Ta2Mo3C5 (P-6m2)

This crystal was derived from Ta2Nb3N5 (P-6m2; itself made from NbN by substitution) by replacing N by C, then replacing Nb by Mo.

Structure relaxed by PBEsol in the program Quantum ESPRESSO. Relaxed separately: the machine-learned potential SevenNet-l3i5.

Computing times, on virtual CPUs of a shared server
Method | k-points | One run
PBEsol (Quantum ESPRESSO) | 12×12×2 | 84 s on 4 CPUs
revTPSS (VASP) | 12×12×2 | not given
SevenNet-l3i5 | n/a | under 1 s on 1 CPU
One run is the wall time to compute the 10-atom cell from scratch, at fixed geometry with those k-points, plus any analysis of its bands, orbitals and charges, which differs between methods.

The density of states is a broadened average over interpolated bands, and can be 20% or more from the value at the Fermi level itself. The formation energy's elemental references include diamond-cubic C.

data_Ta2Mo3C5
_symmetry_space_group_name_H-M 'P-6m2'
_symmetry_Int_Tables_number 187
_cell_length_a 2.937
_cell_length_b 2.937
_cell_length_c 14.166
_cell_angle_alpha 90
_cell_angle_beta 90
_cell_angle_gamma 120
loop_
_atom_site_label
_atom_site_fract_x
_atom_site_fract_y
_atom_site_fract_z
C1 0.3333 0.6667 0.0963
C2 0.3333 0.6667 0.3058
C3 0.3333 0.6667 0.5
Mo1 0.6667 0.3333 0
Mo2 0.6667 0.3333 0.4013
Ta1 0.6667 0.3333 0.2005

Property | PBEsol | SevenNet-l3i5
Formation energy (eV/atom) | −0.244 | −0.151
Volume per atom (Å³) | 10.58 | 10.79
Bulk modulus (GPa) | n/a | 287
Density of states at E_F (states/eV per atom) | 0.42 | n/a

It has no band gap in PBEsol, and the states at the Fermi level are mainly Ta d and Mo d.

At 0 K, SevenNet-l3i5 finds no imaginary vibration in a supercell of 40 atoms.